Relaxed structures: Ga6P2As3Sb

In Ga6P2As3Sb, one Ga atom in 12 (site 1 of 4) was replaced by Mg, Cd or In. All runs used one cell of 24 atoms, in which the atoms and the lattice relaxed.

Ga6P2As3Sb (Pmm2), relaxed in r2SCAN+SOC:
{"group": "Pmm2", "cell": {"a": 4.011, "b": 12.053, "c": 5.652}, "sites": [["As", "1c", 0.5, 0, 0.2524], ["As", "2h", 0.5, 0.3238, 0.2492], ["Ga", "1a", 0, 0, 0.9981], ["Ga", "1d", 0.5, 0.5, 0.4658], ["Ga", "2g", 0, 0.3164, 0.0009], ["Ga", "2h", 0.5, 0.1629, 0.5159], ["P", "2g", 0, 0.1595, 0.7508], ["Sb", "1b", 0, 0.5, 0.7502]]}

Mg substituting for Ga (site 1 of 4) in Ga6P2As3Sb (Pmm2), 1 in 12, relaxed in r2SCAN:
24
Lattice="-3.9654 -0.0047 -5.7337 3.9654 -0.0047 -5.7337 0 -12.1558 -0.01" pbc="T T T"
Ga -2.004 -10.203 -8.509
Ga 2.004 -10.203 -8.509
Ga -1.981 -1.967 -8.53
Ga 1.981 -1.967 -8.53
P 0 -10.214 -7.155
P 0 -1.93 -7.166
Sb 0 -6.084 -7.141
Ga 0 -12.149 -5.76
Ga 0 -8.332 -5.68
Ga 0 -3.829 -5.747
As -2.001 -12.157 -4.31
As 2.001 -12.157 -4.31
As -1.994 -3.913 -4.317
As 1.994 -3.913 -4.317
As -1.941 -8.217 -4.222
As 1.941 -8.217 -4.222
Ga -1.942 -6.058 -3.118
Ga 1.942 -6.058 -3.118
P 0 -10.35 -1.482
P 0 -1.945 -1.451
Sb 0 -6.016 -1.381
Ga 0 -0.042 -0.051
Mg 0 -8.387 -0.008
Ga 0 -3.805 -0.034

Mg substituting for Ga (site 1 of 4) in Ga6P2As3Sb (Pmm2), 1 in 12, relaxed in PBEsol:
24
Lattice="-3.9506 -0.0058 -5.7212 3.9506 -0.0058 -5.7212 0 -12.1365 -0.0123" pbc="T T T"
Ga -1.992 -10.188 -8.493
Ga 1.992 -10.188 -8.493
Ga -1.973 -1.963 -8.51
Ga 1.973 -1.963 -8.51
P 0 -1.923 -7.15
P 0 -10.198 -7.141
Sb 0 -6.076 -7.121
Ga 0 -12.129 -5.751
Ga 0 -8.321 -5.67
Ga 0 -3.821 -5.738
As -1.995 -12.137 -4.303
As 1.995 -12.137 -4.303
As -1.987 -3.903 -4.306
As 1.987 -3.903 -4.306
As -1.939 -8.202 -4.212
As 1.939 -8.202 -4.212
Ga -1.932 -6.044 -3.111
Ga 1.932 -6.044 -3.111
P 0 -10.35 -1.49
P 0 -1.944 -1.452
Sb 0 -6.01 -1.368
Ga 0 -0.051 -0.052
Mg 0 -8.39 -0.023
Ga 0 -3.797 -0.036

Mg substituting for Ga (site 1 of 4) in Ga6P2As3Sb (Pmm2), 1 in 12, relaxed in r2SCAN+SOC:
24
Lattice="-3.9741 -0.0046 -5.7248 3.9741 -0.0046 -5.7248 0 -12.1476 -0.01" pbc="T T T"
Mg 0 -8.393 -11.454
Ga -2.008 -10.197 -8.493
Ga 2.008 -10.197 -8.493
Ga -1.986 -1.963 -8.514
Ga 1.986 -1.963 -8.514
P 0 -1.928 -7.157
P 0 -10.207 -7.147
Sb 0 -6.08 -7.131
Ga 0 -12.14 -5.747
Ga 0 -8.327 -5.671
Ga 0 -3.825 -5.737
As -2.005 -12.149 -4.307
As 2.005 -12.149 -4.307
As -1.997 -3.91 -4.312
As 1.997 -3.91 -4.312
As -1.943 -8.211 -4.218
As 1.943 -8.211 -4.218
Ga -1.948 -6.055 -3.113
Ga 1.948 -6.055 -3.113
P 0 -10.344 -1.483
P 0 -1.944 -1.451
Sb 0 -6.013 -1.38
Ga 0 -3.802 -0.031
Ga 0 -0.041 -0.045

Cd substituting for Ga (site 1 of 4) in Ga6P2As3Sb (Pmm2), 1 in 12, relaxed in r2SCAN:
24
Lattice="-3.9803 -0.0037 -5.7265 3.9803 -0.0037 -5.7265 0 -12.165 -0.0079" pbc="T T T"
Ga -2.009 -10.22 -8.493
Ga 2.009 -10.22 -8.493
Ga -1.989 -1.967 -8.518
Ga 1.989 -1.967 -8.518
P 0 -1.932 -7.161
P 0 -10.225 -7.148
Sb 0 -6.085 -7.139
Ga 0 -12.162 -5.747
Ga 0 -8.333 -5.694
Ga 0 -3.831 -5.74
As -1.999 -3.914 -4.316
As 1.999 -3.914 -4.316
As -2.007 -0.004 -4.3
As 2.007 -0.004 -4.3
As -1.913 -8.217 -4.192
As 1.913 -8.217 -4.192
Ga -1.957 -6.052 -3.105
Ga 1.957 -6.052 -3.105
P 0 -10.38 -1.484
P 0 -1.95 -1.453
Sb 0 -6.004 -1.395
Cd 0 -8.376 -0.015
Ga 0 -3.805 -0.026
Ga 0 -0.052 -0.041

Cd substituting for Ga (site 1 of 4) in Ga6P2As3Sb (Pmm2), 1 in 12, relaxed in PBEsol:
24
Lattice="-3.9612 -0.0042 -5.7182 3.9612 -0.0042 -5.7182 0 -12.1368 -0.0091" pbc="T T T"
Ga -1.998 -10.196 -8.482
Ga 1.998 -10.196 -8.482
Ga -1.979 -1.962 -8.505
Ga 1.979 -1.962 -8.505
P 0 -1.924 -7.151
P 0 -10.204 -7.139
Sb 0 -6.072 -7.125
Ga 0 -12.134 -5.743
Ga 0 -8.317 -5.689
Ga 0 -3.821 -5.735
As -1.99 -3.902 -4.307
As 1.99 -3.902 -4.307
As -1.998 -0.002 -4.291
As 1.998 -0.002 -4.291
As -1.914 -8.201 -4.192
As 1.914 -8.201 -4.192
Ga -1.944 -6.037 -3.102
Ga 1.944 -6.037 -3.102
P 0 -10.352 -1.48
P 0 -1.944 -1.452
Sb 0 -6.001 -1.38
Cd 0 -8.366 -0.019
Ga 0 -3.795 -0.029
Ga 0 -0.054 -0.043

Cd substituting for Ga (site 1 of 4) in Ga6P2As3Sb (Pmm2), 1 in 12, relaxed in r2SCAN+SOC:
24
Lattice="-3.9815 -0.0046 -5.7282 3.9815 -0.0046 -5.7282 0 -12.1552 -0.0099" pbc="T T T"
Ga -2.009 -10.214 -8.498
Ga 2.009 -10.214 -8.498
Ga -1.99 -1.967 -8.52
Ga 1.99 -1.967 -8.52
P 0 -10.218 -7.153
P 0 -1.931 -7.164
Sb 0 -6.082 -7.143
Ga 0 -12.153 -5.751
Ga 0 -8.327 -5.697
Ga 0 -3.829 -5.741
As -1.999 -3.912 -4.317
As 1.999 -3.912 -4.317
As -2.008 -0.005 -4.302
As 2.008 -0.005 -4.302
As -1.915 -8.212 -4.198
As 1.915 -8.212 -4.198
Ga -1.958 -6.049 -3.104
Ga 1.958 -6.049 -3.104
P 0 -10.37 -1.489
P 0 -1.949 -1.454
Sb 0 -5.998 -1.398
Cd 0 -8.371 -0.016
Ga 0 -3.8 -0.022
Ga 0 -0.05 -0.04

In substituting for Ga (site 1 of 4) in Ga6P2As3Sb (Pmm2), 1 in 12, relaxed in r2SCAN:
24
Lattice="-4.0378 -0.0037 -5.6841 4.0378 -0.0037 -5.6841 0 -12.1418 -0.0079" pbc="T T T"
In 0 -8.292 -11.37
Ga 0 -3.796 -11.361
Ga -2.019 -10.211 -8.445
Ga 2.019 -10.211 -8.445
Ga -2.017 -1.983 -8.445
Ga 2.017 -1.983 -8.445
P 0 -10.217 -7.102
Sb 0 -6.084 -7.101
P 0 -1.946 -7.108
Ga 0 -8.313 -5.672
Ga 0 -3.847 -5.686
Ga 0 -0.014 -5.699
As -2.025 -3.92 -4.283
As 2.025 -3.92 -4.283
As -2.029 -0.017 -4.268
As 2.029 -0.017 -4.268
As -1.928 -8.206 -4.184
As 1.928 -8.206 -4.184
Ga -2.02 -6.037 -3.031
Ga 2.02 -6.037 -3.031
P 0 -10.327 -1.479
Sb 0 -5.938 -1.459
P 0 -1.938 -1.439
Ga 0 -0.044 -0.023

In substituting for Ga (site 1 of 4) in Ga6P2As3Sb (Pmm2), 1 in 12, relaxed in PBEsol:
24
Lattice="-4.0282 -0.0035 -5.667 4.0282 -0.0035 -5.667 0 -12.1149 -0.0075" pbc="T T T"
Ga 0 -3.782 -11.328
Ga -2.012 -10.189 -8.417
Ga 2.012 -10.189 -8.417
Ga -2.012 -1.978 -8.416
Ga 2.012 -1.978 -8.416
P 0 -10.198 -7.083
Sb 0 -6.072 -7.074
P 0 -1.94 -7.088
Ga 0 -8.3 -5.658
Ga 0 -3.836 -5.669
Ga 0 -0.015 -5.681
As -2.021 -3.91 -4.27
As 2.021 -3.91 -4.27
As -2.024 -0.017 -4.256
As 2.024 -0.017 -4.256
As -1.924 -8.189 -4.171
As 1.924 -8.189 -4.171
Ga -2.018 -6.024 -3.024
Ga 2.018 -6.024 -3.024
P 0 -10.304 -1.477
Sb 0 -5.924 -1.453
P 0 -1.93 -1.439
In 0 -8.268 -0.004
Ga 0 -0.043 -0.022

In substituting for Ga (site 1 of 4) in Ga6P2As3Sb (Pmm2), 1 in 12, relaxed in r2SCAN+SOC:
24
Lattice="-4.0373 -0.0037 -5.6839 4.0373 -0.0037 -5.6839 0 -12.1409 -0.0079" pbc="T T T"
In 0 -8.292 -11.37
Ga 0 -3.796 -11.361
Ga -2.018 -10.21 -8.445
Ga 2.018 -10.21 -8.445
Ga -2.017 -1.983 -8.444
Ga 2.017 -1.983 -8.444
P 0 -10.216 -7.102
Sb 0 -6.083 -7.101
P 0 -1.945 -7.107
Ga 0 -8.312 -5.672
Ga 0 -3.847 -5.686
Ga 0 -0.014 -5.699
As -2.025 -3.92 -4.283
As 2.025 -3.92 -4.283
As -2.028 -0.017 -4.268
As 2.028 -0.017 -4.268
As -1.928 -8.205 -4.184
As 1.928 -8.205 -4.184
Ga -2.02 -6.037 -3.031
Ga 2.02 -6.037 -3.031
P 0 -10.326 -1.479
Sb 0 -5.938 -1.459
P 0 -1.938 -1.439
Ga 0 -0.043 -0.023
